Trigonal Pt6Zn8Al from first principles

The starting structure is a calculated one from the Alexandria database (agm006042020).

Structure relaxed by r2SCAN in our DFT code. Relaxed separately: PBEsol (our DFT code) and the machine-learned potential PET-OMAD-S.

Computing times, on virtual CPUs of a shared AMD EPYC server
Method | k-points | One run
r2SCAN (our DFT code) | 6×6×6 | 2.1 min on 2 CPUs
r2SCAN (GPAW) | 6×6×6 | not given
PBEsol (our DFT code) | 6×6×6 | 80 s on 1 CPU
r2SCAN+rVV10 (our DFT code) | 6×6×6 | 75 s on 1 CPU
HSE06 (our DFT code) | 6×6×6 | 3 min on 12 CPUs
PET-OMAD-S | n/a | under 1 s on 1 CPU
One run is the wall time to compute the 15-atom cell from scratch, at fixed geometry with those k-points, plus any analysis of its bands, orbitals and charges, which differs between methods.

The density of states is a broadened average over interpolated bands, and can be 20% or more from the value at the Fermi level itself.

The crystal is trigonal (R-3). Its primitive cell in POSCAR format:
Pt6Zn8Al
1.0
3.6604 2.1133 5.1781
-3.6604 2.1133 5.1781
0 -4.2267 5.1781
Al Zn Pt
1 8 6
Direct
0 0 0
0.3325 0.3325 0.3325
0.6675 0.6675 0.6675
0.8792 0.2143 0.5459
0.1208 0.7857 0.4541
0.5459 0.8792 0.2143
0.4541 0.1208 0.7857
0.2143 0.5459 0.8792
0.7857 0.4541 0.1208
0.0518 0.3806 0.7215
0.9482 0.6194 0.2785
0.7215 0.0518 0.3806
0.2785 0.9482 0.6194
0.3806 0.7215 0.0518
0.6194 0.2785 0.9482

At 0 K, PBEsol finds no imaginary vibration at the zone centre.

Formation energy (eV/atom): r2SCAN gives −0.533, PBEsol gives −0.450, PET-OMAD-S gives −0.464
Volume per atom (Å³): r2SCAN gives 16.02, PBEsol gives 15.84, PET-OMAD-S gives 15.82
Bulk modulus (GPa): PBEsol gives 148, PET-OMAD-S gives 142
Density of states within 0.4 eV of E_F (states/eV per atom): r2SCAN gives 0.36, PBEsol gives 0.38
Shear modulus (GPa): PBEsol gives 33, PET-OMAD-S gives 39
Debye temperature from elasticity (K): PBEsol gives 223, PET-OMAD-S gives 240
Highest phonon at Γ (cm⁻¹): PBEsol gives 340, PET-OMAD-S gives 344

It has no band gap in r2SCAN. It has none in HSE06 either.